Computed properties of Mg3Cu4Al (P4/mmm)

This crystal was built from Mg3Rh4Al (P4/mmm) by replacing Rh by Cu.

How was it computed?
We optimised the atoms and lattice with plane-wave r2SCAN, keeping the symmetry. For comparison we relaxed it with PBEsol and the machine-learned potential PET-OMat-S.

Computing times, on virtual CPUs of a shared AMD EPYC server
Method | k-points | One run
r2SCAN | 12×12×3 | 50 s on 1 CPU
PBEsol | 12×12×3 | 35 s on 1 CPU
r2SCAN+D3(BJ)-ATM+SOC | 12×12×3 | 82 s on 4 CPUs
HSE06 | 10×10×3 | 38 s on 6 CPUs
PET-OMat-S | n/a | under 1 s on 1 CPU
One run is the wall time to compute the 8-atom cell from scratch, at fixed geometry with those k-points, plus any analysis of its bands, orbitals and charges, which differs between methods.

The resistivity is only the part that phonons cause in a perfect, ordered crystal, by the Boltzmann equation with harmonic phonons and no thermal expansion. In tests, half of 74 compounds measured 1.1 to 2 times r2SCAN's value, or 1.2 to 2.1 times PBEsol's, in part from their defects. A quarter measured more, carbides often several times as much, and a few about a third less than was computed. The mean over directions is the inverse of the mean conductivity, and is near a polycrystal's value.

Where are the atoms?
The crystal is tetragonal (P4/mmm). Its primitive cell in POSCAR format:
Mg3Cu4Al
1.0
3.0303 0 0
0 3.0303 0
0 0 12.665
Mg Al Cu
3 1 4
Direct
0 0 0
0 0 0.2555
0 0 0.7445
0 0 0.5
0.5 0.5 0.1276
0.5 0.5 0.8724
0.5 0.5 0.3909
0.5 0.5 0.6091

What does the calculation predict?
Formation energy (eV/atom): r2SCAN gives −0.115, PBEsol gives −0.109, PET-OMat-S gives −0.136
Volume per atom (Å³): r2SCAN gives 14.54, PBEsol gives 14.44, PET-OMat-S gives 14.89
Resistivity from phonons at 300 K (mean over directions), in μΩ cm: r2SCAN gives 5.79, PBEsol gives 6.24
Bulk modulus (GPa): PBEsol gives 87, PET-OMat-S gives 78

It has no band gap in r2SCAN. It has none in HSE06 either.

What is known of its stability?
At 0 K, r2SCAN finds no imaginary vibration in a supercell of 256 atoms, though PET-OMat-S finds a vibration that is very soft or unstable.